Relaxed structures: LiGaSTe

In LiGaSTe, every Ga atom was replaced by Sc or In. Each began in the structure of LiGaSTe, and the atoms and the lattice relaxed within its symmetry.

LiGaSTe (Cc), relaxed in r2SCAN (our DFT code):
{"group": "Cc", "cell": {"a": 8.454, "b": 8.493, "c": 6.777, "beta": 125.82}, "sites": [["Ga", "4a", 0.4697, 0.1104, 0.0002], ["Li", "4a", 0.0153, 0.1541, 0.9997], ["S", "4a", 0.3684, 0.1086, 0.2512], ["Te", "4a", 0.3492, 0.3704, 0.7496]]}

LiGaSTe (Cc), relaxed in vdW-DF3-opt1 (Quantum ESPRESSO):
{"group": "Cc", "cell": {"a": 8.369, "b": 8.407, "c": 6.76, "beta": 125.53}, "sites": [["Ga", "4a", 0.4692, 0.1111, 0.0002], ["Li", "4a", 0.0156, 0.156, 0.9997], ["S", "4a", 0.3651, 0.1111, 0.2512], ["Te", "4a", 0.3526, 0.3743, 0.7495]]}

LiScSTe (Cc), relaxed in PBEsol (our DFT code):
{"group": "Cc", "cell": {"a": 8.569, "b": 8.568, "c": 7.253, "beta": 125.91}, "sites": [["Li", "4a", 0.2609, 0.4039, 0.4981], ["S", "4a", 0.3643, 0.3705, 0.2499], ["Sc", "4a", 0.2146, 0.1446, 0.0014], ["Te", "4a", 0.362, 0.1281, 0.7499]]}

LiScSTe (Cc), relaxed in vdW-DF3-opt1 (Quantum ESPRESSO):
{"group": "Cc", "cell": {"a": 8.553, "b": 8.557, "c": 7.264, "beta": 125.67}, "sites": [["Li", "4a", 0.2394, 0.4046, 0.502], ["S", "4a", 0.1362, 0.3708, 0.75], ["Sc", "4a", 0.2856, 0.1443, 0.9984], ["Te", "4a", 0.1371, 0.1291, 0.2502]]}
